Relaxed structures: ScAl

In ScAl, one Sc atom in 16 was replaced by Ni, Zr or W. All runs used one cell of 32 atoms, in which the atoms and the lattice relaxed.

Ni substituting for Sc in ScAl (Pm-3m), 1 in 16, relaxed in PBEsol:
{"group": "Fm-3m", "cell": {"a": 13.293}, "sites": [["Al", "32f", 0.1142, 0.1142, 0.3858], ["Al", "32f", 0.125, 0.125, 0.125], ["Ni", "4b", 0, 0, 0.5], ["Sc", "4a", 0, 0, 0], ["Sc", "8c", 0.25, 0.25, 0.25], ["Sc", "24d", 0, 0.25, 0.25], ["Sc", "24e", 0, 0, 0.2489]]}

W substituting for Sc in ScAl (Pm-3m), 1 in 16, relaxed in PBEsol:
32
Lattice="-6.8563 0.1124 6.2932 0.1135 -6.8574 6.2943 6.8574 -0.1135 6.2943" pbc="T T T"
Al 0.136 -0.251 3.06
Sc 1.875 -1.94 4.688
Sc -1.85 -1.53 4.663
Al -0.139 -3.241 6.311
Al 0.208 -0.208 6.292
Sc -1.458 -5.333 7.865
Sc 1.656 -5.036 7.866
Sc 1.953 -1.922 7.865
Sc -4.929 -1.812 7.864
Sc -1.842 -1.538 7.865
W 4.885 -1.521 7.869
Al 6.617 -3.253 9.296
Al -3.171 -3.588 9.438
Al 3.729 -3.629 9.354
Al -0.14 -3.24 9.42
Al 0.208 -0.209 9.438
Al 3.371 -6.751 9.454
Sc 5.417 -5.369 10.982
Sc -1.439 -5.256 11.041
Sc 1.636 -5.016 11
Sc -5.221 -4.903 11.024
Sc 1.876 -1.941 11.041
Sc -1.85 -1.53 11.068
Al 3.355 -6.735 12.622
Al -3.486 -6.638 12.57
Al 3.686 -3.701 12.586
Al -3.128 -3.517 12.67
Al -0.24 -3.14 12.729
Al 0.137 -0.252 12.67
Sc -1.454 -5.308 14.159
Sc 1.603 -4.983 14.159
Al 3.354 -6.734 15.696
